Computed properties of Co2PtNi3 (Amm2)

The starting structure is that of Ni (P6_3/mmc), with 1/3 of the Ni replaced by Co and 1/6 of the Ni replaced by Pt in one ordered arrangement.

How was it computed?
The geometry is from PBEsol (VASP, 500 eV cutoff) under symmetry constraints. Single-point runs followed with r2SCAN (VASP). Values from the machine-learned potential SevenNet-0 follow a separate relaxation.

Computing times, on virtual CPUs of a shared Intel Xeon server
Method | k-points | One run
PBEsol (VASP) | 15×10×15 | not given
r2SCAN (VASP) | 15×10×15 | not given
TM (VASP) | 15×10×15 | not given
SevenNet-0 | n/a | under 1 s on 1 CPU
PBEsol+DMFT (w2dynamics) | 14×8×14 | 16 min on 16 CPUs
One run is the wall time to compute the 6-atom cell from scratch, at fixed geometry with those k-points, plus any analysis of its bands, orbitals and charges, which differs between methods. DMFT's k-points and times are for primitive cells, which can have fewer atoms, and one run covers its bands and all the iterations of its loop.

The density of states is a broadened average over interpolated bands, and can be 20% or more from the value at the Fermi level itself. Bulk Co2PtNi3 was computed with parallel spins. At its relaxed geometry under PBEsol, one antiparallel start ends about 120 meV per magnetic atom higher, and no other order was tried.

Where are the atoms?
Orthorhombic, Amm2 (No. 38), with a = 4.067 Å, b = 2.570 Å, c = 13.014 Å
Co 2a (0, 0, 0.4434), 2a (0, 0, 0.7849)
Ni 2b (1/2, 0, 0.8941), 2a (0, 0, 0.1045), 2b (1/2, 0, 0.5512)
Pt 2b (1/2, 0, 0.2219)

What is known of its stability?
At 0 K, SevenNet-0 finds no imaginary vibration in a supercell of 48 atoms.

What does the calculation predict?
Property | Method and value
Formation energy (eV/atom) | PBEsol gives −0.006, SevenNet-0 gives −0.001
Spin moment per atom (μB) | PBEsol gives 0.97, r2SCAN gives 1.05
Volume per atom (Å³) | PBEsol gives 11.34, SevenNet-0 gives 11.75
Bulk modulus (GPa) | SevenNet-0 gives 234
Density of states within 0.4 eV of E_F (states/eV per atom) | PBEsol gives 1.23, r2SCAN gives 1.04

It has no band gap in PBEsol, and the states at the Fermi level are mainly Ni d and Co d. Dynamical mean-field theory (PBEsol+DMFT in w2dynamics; U = 7.3 eV and J = 0.88 eV on Co d; U = 8.5 eV and J = 0.93 eV on Ni d) describes the paramagnet at 600 K. Such results depend on U and J. The paramagnet is a metal whose quasiparticles are damped, so its mass enhancement is rough. It has a mass enhancement of 2.6 and unscreened d moments of up to 1.3 μB.